Relaxed structures: Rh5Pb3

In Rh5Pb3, every Rh atom was replaced by Ru or Pt. Each began in the structure of Rh5Pb3, and the atoms and the lattice relaxed within its symmetry.

Ru5Pb3 (Cmmm), spin-polarized, relaxed in PBEsol:
{"group": "Cmmm", "cell": {"a": 6.537, "b": 9.113, "c": 4.48}, "sites": [["Pb", "2b", 0, 0.5, 0], ["Pb", "4j", 0, 0.2352, 0.5], ["Ru", "2a", 0, 0, 0], ["Ru", "4e", 0.25, 0.25, 0], ["Ru", "4h", 0.2496, 0.5, 0.5]]}

Pt5Pb3 (Cmmm), unstable to distortion according to a learned potential, relaxed in PBEsol:
{"group": "Cmmm", "cell": {"a": 7.409, "b": 8.552, "c": 4.681}, "sites": [["Pb", "2b", 0, 0.5, 0], ["Pb", "4j", 0, 0.2051, 0.5], ["Pt", "2a", 0, 0, 0], ["Pt", "4e", 0.25, 0.25, 0], ["Pt", "4h", 0.2028, 0.5, 0.5]]}

Pt5Pb3 (Cmmm), unstable to distortion according to a learned potential, relaxed in HSE06:
{"group": "Cmmm", "cell": {"a": 7.554, "b": 8.461, "c": 4.681}, "sites": [["Pb", "2b", 0, 0.5, 0], ["Pb", "4j", 0, 0.2011, 0.5], ["Pt", "2a", 0, 0, 0], ["Pt", "4e", 0.25, 0.25, 0], ["Pt", "4h", 0.1979, 0.5, 0.5]]}

Pt5Pb3 (Cmmm), held on the lattice of Rh5Pb3, relaxed in r2SCAN:
{"group": "Cmmm", "cell": {"a": 7.518, "b": 8.639, "c": 4.229}, "sites": [["Pb", "2b", 0, 0.5, 0], ["Pb", "4j", 0, 0.2178, 0.5], ["Pt", "2a", 0, 0, 0], ["Pt", "4e", 0.25, 0.25, 0], ["Pt", "4h", 0.2286, 0.5, 0.5]]}

Pt5Pb3 (Cmmm), held on the lattice of Rh5Pb3, relaxed in PBEsol:
{"group": "Cmmm", "cell": {"a": 7.473, "b": 8.563, "c": 4.209}, "sites": [["Pb", "2b", 0, 0.5, 0], ["Pb", "4j", 0, 0.2209, 0.5], ["Pt", "2a", 0, 0, 0], ["Pt", "4e", 0.25, 0.25, 0], ["Pt", "4h", 0.232, 0.5, 0.5]]}
